Relaxed structures: TaWMoP3

In TaWMoP3, every W atom was replaced by V, Nb or Re. Each began in the structure of TaWMoP3, and the atoms and the lattice relaxed within its symmetry.

TaWMoP3 (P-6), relaxed in PBE+rVV10L (VASP):
{"group": "P-6", "cell": {"a": 5.663, "c": 3.226}, "sites": [["Mo", "1a", 0, 0, 0], ["P", "3k", 0.3329, 0.326, 0.5], ["Ta", "1c", "1/3", "2/3", 0], ["W", "1e", "2/3", "1/3", 0]]}

TaWMoP3 (P-6), relaxed in r2SCAN (our DFT code):
{"group": "P-6", "cell": {"a": 5.666, "c": 3.21}, "sites": [["Mo", "1a", 0, 0, 0], ["P", "3k", 0.3334, 0.3262, 0.5], ["Ta", "1c", "1/3", "2/3", 0], ["W", "1e", "2/3", "1/3", 0]]}

TaWMoP3 (P-6), relaxed in PBE (CP2K):
{"group": "P-6", "cell": {"a": 5.676, "c": 3.226}, "sites": [["Mo", "1a", 0, 0, 0], ["P", "3k", 0.3335, 0.3268, 0.5], ["Ta", "1c", "1/3", "2/3", 0], ["W", "1e", "2/3", "1/3", 0]]}

TaVMoP3 (P-6), relaxed in PBE+rVV10L (VASP):
{"group": "P-6", "cell": {"a": 5.586, "c": 3.222}, "sites": [["Mo", "1a", 0, 0, 0], ["P", "3k", 0.3434, 0.3265, 0.5], ["Ta", "1c", "1/3", "2/3", 0], ["V", "1e", "2/3", "1/3", 0]]}

TaVMoP3 (P-6), relaxed in PBE (CP2K):
{"group": "P-6", "cell": {"a": 5.609, "c": 3.219}, "sites": [["Mo", "1a", 0, 0, 0], ["P", "3k", 0.3433, 0.3274, 0.5], ["Ta", "1c", "1/3", "2/3", 0], ["V", "1e", "2/3", "1/3", 0]]}

TaNbMoP3 (P-6), relaxed in PBE+rVV10L (VASP):
{"group": "P-6", "cell": {"a": 5.698, "c": 3.28}, "sites": [["Mo", "1a", 0, 0, 0], ["Nb", "1e", "2/3", "1/3", 0], ["P", "3k", 0.3282, 0.3278, 0.5], ["Ta", "1c", "1/3", "2/3", 0]]}

TaNbMoP3 (P-6), relaxed in PBE (CP2K):
{"group": "P-6", "cell": {"a": 5.724, "c": 3.276}, "sites": [["Mo", "1a", 0, 0, 0], ["Nb", "1e", "2/3", "1/3", 0], ["P", "3k", 0.0005, 0.6719, 0.5], ["Ta", "1c", "1/3", "2/3", 0]]}

TaReMoP3 (P-6), relaxed in PBE+rVV10L (VASP):
{"group": "P-6", "cell": {"a": 5.652, "c": 3.199}, "sites": [["Mo", "1a", 0, 0, 0], ["P", "3k", 0.3341, 0.3269, 0.5], ["Re", "1e", "2/3", "1/3", 0], ["Ta", "1c", "1/3", "2/3", 0]]}

TaReMoP3 (P-6), relaxed in r2SCAN (our DFT code):
{"group": "P-6", "cell": {"a": 5.65, "c": 3.181}, "sites": [["Mo", "1a", 0, 0, 0], ["P", "3k", 0.335, 0.3273, 0.5], ["Re", "1e", "2/3", "1/3", 0], ["Ta", "1c", "1/3", "2/3", 0]]}

TaReMoP3 (P-6), relaxed in PBE (CP2K):
{"group": "P-6", "cell": {"a": 5.664, "c": 3.195}, "sites": [["Mo", "1a", 0, 0, 0], ["P", "3k", 0.335, 0.3274, 0.5], ["Re", "1e", "2/3", "1/3", 0], ["Ta", "1c", "1/3", "2/3", 0]]}
